Relaxed structures: NiAuSn3

Films of NiAuSn3 were cut with (001), (100) or (110) faces. Each has the bulk's composition, and bare surfaces. Indices refer to the conventional cell of the ordered crystal (P21/c). The in-plane lattice was held at the bulk's, and all atoms relaxed.

NiAuSn3 (P21/c), relaxed in PBEsol:
{"group": "P2_1/c", "cell": {"a": 7.537, "b": 6.428, "c": 9.661, "beta": 119.98}, "sites": [["Au", "4e", 0.3795, 0.6624, 0.8713], ["Ni", "4e", 0.0202, 0.6737, 0.5754], ["Sn", "4e", 0.0853, 0.1701, 0.2366], ["Sn", "4e", 0.2491, 0.5001, 0.0994], ["Sn", "4e", 0.3437, 0.5156, 0.5631]]}

NiAuSn3 (P21/c), relaxed in r2SCAN+rVV10:
{"group": "P2_1/c", "cell": {"a": 7.507, "b": 6.441, "c": 9.709, "beta": 119.77}, "sites": [["Au", "4e", 0.3791, 0.664, 0.8709], ["Ni", "4e", 0.0168, 0.6749, 0.5752], ["Sn", "4e", 0.0861, 0.1671, 0.2364], ["Sn", "4e", 0.2485, 0.0032, 0.5999], ["Sn", "4e", 0.3446, 0.5204, 0.5643]]}

The (001) surface of NiAuSn3 (P21/c), 8.4 Å film, relaxed in r2SCAN:
20
Lattice="7.5229 0 0 0 6.4835 0 0 0 21.1441" pbc="T T F"
Sn 6.241 4.187 6.686
Sn 4.162 6.399 7.401
Sn 3.254 3.237 7.612
Au 1.373 5.254 7.746
Ni 5.494 2.115 8.251
Sn 6.747 0.032 9.019
Au 2.008 1.21 9.224
Ni 5.121 4.439 9.226
Sn 0.063 3.231 9.255
Sn 4.439 2.313 10.553
Sn 3.378 5.555 10.591
Ni 2.696 1.198 11.918
Au 5.809 4.451 11.92
Sn 0.231 6.473 11.89
Sn 1.07 3.274 12.125
Ni 2.322 5.357 12.893
Au 6.444 2.012 13.399
Sn 4.562 6.479 13.532
Sn 3.655 3.157 13.743
Sn 1.576 0.945 14.458

The (001) surface of NiAuSn3 (P21/c), 8.4 Å film, relaxed in PBEsol:
20
Lattice="7.5372 0 0 0 6.4279 0 0 0 21.1441" pbc="T T F"
Sn 6.211 4.176 6.707
Sn 4.086 6.36 7.453
Sn 3.211 3.196 7.713
Au 1.357 5.222 7.784
Ni 5.482 2.105 8.231
Sn 6.724 0.036 9
Ni 5.119 4.398 9.23
Au 1.941 1.185 9.312
Sn 0.025 3.225 9.287
Sn 4.5 2.236 10.569
Sn 3.332 5.45 10.575
Au 5.891 4.399 11.832
Sn 0.27 0.011 11.857
Ni 2.713 1.184 11.914
Sn 1.108 3.25 12.144
Ni 2.35 5.319 12.913
Au 6.475 2.008 13.36
Sn 4.621 6.41 13.431
Sn 3.746 3.146 13.691
Sn 1.621 0.962 14.437

The (001) surface of NiAuSn3 (P21/c), 8.4 Å film, relaxed in r2SCAN+rVV10:
20
Lattice="7.5057 0 0 0 6.4406 0 0 0 21.1441" pbc="T T F"
Sn 6.217 4.16 6.691
Sn 4.13 6.355 7.408
Sn 3.224 3.193 7.64
Au 1.377 5.231 7.77
Ni 5.477 2.101 8.245
Sn 6.72 0.033 9.018
Ni 5.096 4.411 9.22
Au 1.972 1.205 9.274
Sn 0.046 3.231 9.268
Sn 4.443 2.283 10.554
Sn 3.356 5.504 10.591
Sn 0.247 0.011 11.876
Ni 2.703 1.191 11.924
Au 5.827 4.425 11.87
Sn 1.079 3.253 12.126
Ni 2.322 5.322 12.899
Au 6.422 2.01 13.374
Sn 4.575 6.413 13.504
Sn 3.669 3.135 13.736
Sn 1.582 0.94 14.453

The (100) surface of NiAuSn3 (P21/c), 13.1 Å film, relaxed in r2SCAN:
40
Lattice="9.7684 0 0 0 6.4835 0 0 0 24.4837" pbc="T T F"
Sn 3.431 0.163 6.49
Sn 8.315 3.079 6.49
Au 6.1 1.362 6.777
Au 1.216 1.88 6.777
Sn 8.731 0.072 7.15
Sn 3.847 3.169 7.15
Sn 1.007 4.249 8.481
Sn 5.892 5.476 8.481
Ni 8.209 4.502 8.805
Ni 3.325 5.223 8.805
Ni 4.53 1.148 9.023
Ni 9.414 2.093 9.023
Sn 2.011 0.986 9.35
Sn 6.895 2.256 9.35
Sn 9.013 0.017 10.61
Sn 4.129 3.225 10.61
Sn 9.366 3.38 11.267
Au 6.734 4.533 11.256
Au 1.85 5.192 11.256
Sn 4.482 6.345 11.267
Sn 6.945 0.138 13.217
Au 9.576 1.292 13.228
Au 4.692 1.95 13.228
Sn 2.061 3.103 13.217
Sn 7.297 3.259 13.874
Sn 2.413 6.467 13.874
Sn 4.531 4.228 15.134
Sn 9.416 5.497 15.134
Ni 2.012 4.39 15.461
Ni 6.896 5.335 15.461
Ni 8.101 1.26 15.679
Ni 3.217 1.982 15.679
Sn 5.535 1.008 16.003
Sn 0.65 2.234 16.003
Sn 7.579 3.314 17.333
Sn 2.695 6.411 17.333
Au 0.442 4.604 17.707
Au 5.326 5.121 17.707
Sn 3.111 3.405 17.994
Sn 7.995 6.32 17.994

The (100) surface of NiAuSn3 (P21/c), 13.1 Å film, relaxed in PBEsol:
40
Lattice="9.6605 0 0 0 6.4279 0 0 0 24.4837" pbc="T T F"
Sn 3.229 0.076 6.655
Sn 8.06 3.138 6.655
Au 5.983 1.281 6.856
Au 1.153 1.933 6.856
Sn 8.591 0.048 7.172
Sn 3.76 3.166 7.172
Sn 0.888 4.3 8.482
Sn 5.718 5.342 8.482
Ni 4.356 1.111 8.986
Ni 9.186 2.103 8.986
Ni 7.981 4.392 9.076
Ni 3.151 5.25 9.076
Sn 1.828 1.058 9.507
Sn 6.658 2.156 9.507
Sn 8.646 0.016 10.567
Sn 3.815 3.198 10.567
Sn 9.243 3.337 11.289
Sn 4.413 6.305 11.289
Au 6.452 4.293 11.427
Au 1.621 5.349 11.427
Au 0.018 1.079 13.057
Au 4.848 2.135 13.057
Sn 6.887 0.123 13.195
Sn 2.057 3.091 13.195
Sn 7.485 3.23 13.917
Sn 2.654 6.412 13.917
Sn 4.642 4.272 14.977
Sn 9.472 5.37 14.977
Ni 8.149 1.178 15.407
Ni 3.319 2.036 15.407
Ni 2.114 4.325 15.498
Ni 6.945 5.317 15.498
Sn 5.582 1.086 16.001
Sn 0.752 2.128 16.001
Sn 7.54 3.262 17.312
Sn 2.709 6.38 17.312
Au 0.487 4.495 17.628
Au 5.317 5.147 17.628
Sn 3.24 3.29 17.829
Sn 8.071 6.352 17.829

The (100) surface of NiAuSn3 (P21/c), 13.1 Å film, relaxed in r2SCAN+rVV10:
40
Lattice="9.7093 0 0 0 6.4406 0 0 0 24.4837" pbc="T T F"
Sn 3.36 0.128 6.572
Sn 8.215 3.092 6.572
Au 6.054 1.328 6.832
Au 1.199 1.892 6.832
Sn 8.671 0.051 7.158
Sn 3.816 3.169 7.158
Sn 0.969 4.252 8.491
Sn 5.824 5.409 8.491
Ni 8.119 4.456 8.928
Ni 3.264 5.205 8.928
Ni 4.466 1.128 9.029
Ni 9.321 2.093 9.029
Sn 1.947 1.008 9.428
Sn 6.802 2.212 9.428
Sn 8.852 0.024 10.6
Sn 3.998 3.196 10.6
Sn 9.304 3.367 11.28
Au 6.619 4.429 11.323
Au 1.764 5.232 11.323
Sn 4.449 6.294 11.28
Sn 6.908 0.147 13.204
Au 9.593 1.209 13.161
Au 4.739 2.012 13.161
Sn 2.053 3.074 13.204
Sn 7.359 3.244 13.883
Sn 2.505 6.417 13.883
Sn 4.555 4.228 15.056
Sn 9.41 5.432 15.056
Ni 2.036 4.348 15.455
Ni 6.891 5.313 15.455
Ni 8.093 1.236 15.556
Ni 3.238 1.984 15.556
Sn 5.533 1.032 15.993
Sn 0.679 2.188 15.993
Sn 7.541 3.271 17.326
Sn 2.686 6.39 17.326
Au 0.448 4.548 17.652
Au 5.303 5.113 17.652
Sn 3.142 3.349 17.912
Sn 7.997 6.312 17.912

The (110) surface of NiAuSn3 (P21/c), 9.2 Å film, relaxed in r2SCAN:
40
Lattice="9.7684 0.0576 0 -3.7542 9.1942 0 0 0 21.3838" pbc="T T F"
Sn 7.019 3.3 6.569
Sn -0.459 6.146 6.755
Sn 0.576 1.087 7.226
Sn 4.906 5.819 7.19
Ni 4.534 3.318 7.29
Sn 2.048 4.133 7.306
Sn 5.447 0.756 7.356
Ni -0.506 3.682 7.675
Au 2.067 7.156 7.808
Au -2.706 7.537 8.036
Au 3.045 1.536 8.6
Au 7.773 1.879 8.94
Sn 4.387 8.344 8.861
Sn -1.851 5.084 9.362
Ni 0.709 5.306 9.374
Sn -0.168 8.045 9.413
Sn 5.359 3.285 9.689
Sn 0.691 2.73 9.871
Ni 5.558 5.923 9.965
Sn 3.028 5.754 10.243
Sn -2.947 7.856 11.14
Ni 4.291 7.745 11.419
Sn 3.144 1.686 11.513
Sn 8.245 1.188 11.695
Sn 0.248 5.565 11.971
Ni -0.628 8.304 12.009
Sn 1.932 8.526 12.022
Au 5.83 2.594 12.444
Sn 5.462 5.323 12.523
Au 0.79 2.88 12.783
Au 2.787 6.073 13.348
Au -1.986 6.454 13.576
Ni 4.341 0.734 13.708
Sn 8.156 3.717 14.028
Sn 1.787 0.283 14.078
Ni 9.069 1.155 14.094
Sn 3.259 3.328 14.158
Sn 4.943 7.848 14.193
Sn 0.54 7.463 14.629
Sn 6.584 1.174 14.815

The (110) surface of NiAuSn3 (P21/c), 9.2 Å film, relaxed in PBEsol:
40
Lattice="9.6605 0.0001 0 -3.7666 9.1619 0 0 0 21.3838" pbc="T T F"
Sn 6.916 3.271 6.594
Sn -0.528 6.129 6.794
Sn 0.504 1.08 7.252
Ni 4.449 3.225 7.264
Sn 2.01 4.095 7.274
Sn 4.838 5.738 7.257
Sn 5.395 0.703 7.417
Ni -0.515 3.661 7.693
Au 2.049 7.055 7.759
Au -2.703 7.542 8.092
Au 2.964 1.49 8.615
Sn 4.268 8.294 8.896
Au 7.654 1.858 8.986
Ni 0.659 5.31 9.326
Sn -1.88 5.029 9.415
Sn -0.145 7.988 9.444
Sn 5.221 3.236 9.686
Sn 0.679 2.749 9.884
Ni 5.455 5.89 9.956
Sn 2.941 5.646 10.282
Sn -2.941 7.883 11.102
Ni 4.206 7.639 11.428
Sn 3.088 1.618 11.5
Sn 8.206 1.131 11.698
Sn 0.145 5.541 11.94
Sn 1.88 8.5 11.969
Ni -0.659 8.219 12.057
Au 5.773 2.509 12.398
Sn 5.393 5.235 12.488
Au 0.802 2.877 12.769
Au 2.703 5.987 13.291
Au -2.049 6.474 13.625
Ni 4.282 0.706 13.691
Sn 8.033 3.665 13.967
Sn 1.756 0.272 14.11
Ni 8.978 1.142 14.119
Sn 3.262 3.288 14.132
Sn 4.823 7.792 14.127
Sn 0.528 7.4 14.59
Sn 6.511 1.097 14.79

The (110) surface of NiAuSn3 (P21/c), 9.2 Å film, relaxed in r2SCAN+rVV10:
40
Lattice="9.7092 0.0318 0 -3.7554 9.1496 0 0 0 21.3838" pbc="T T F"
Sn 6.955 3.261 6.581
Sn -0.489 6.112 6.776
Sn 0.531 1.074 7.232
Sn 4.857 5.781 7.19
Ni 4.478 3.276 7.285
Sn 2.013 4.102 7.297
Sn 5.402 0.721 7.375
Ni -0.522 3.649 7.69
Au 2.059 7.083 7.795
Au -2.7 7.507 8.077
Au 2.996 1.495 8.607
Sn 4.33 8.287 8.883
Au 7.683 1.857 8.975
Sn -1.863 5.031 9.391
Ni 0.685 5.273 9.371
Sn -0.152 7.981 9.428
Sn 5.272 3.252 9.685
Sn 0.679 2.706 9.873
Ni 5.505 5.884 9.955
Sn 2.986 5.689 10.262
Sn -2.942 7.84 11.122
Ni 4.249 7.677 11.428
Sn 3.121 1.674 11.511
Sn 8.238 1.159 11.698
Sn 0.196 5.548 11.956
Ni -0.641 8.256 12.013
Sn 1.907 8.498 11.993
Au 5.826 2.554 12.409
Sn 5.424 5.273 12.501
Au 0.804 2.884 12.777
Au 2.744 6.022 13.307
Au -2.015 6.447 13.589
Ni 4.322 0.731 13.694
Sn 8.107 3.69 14.009
Sn 1.787 0.277 14.087
Ni 9.031 1.135 14.099
Sn 3.269 3.305 14.152
Sn 4.897 7.78 14.194
Sn 0.534 7.417 14.608
Sn 6.554 1.15 14.803
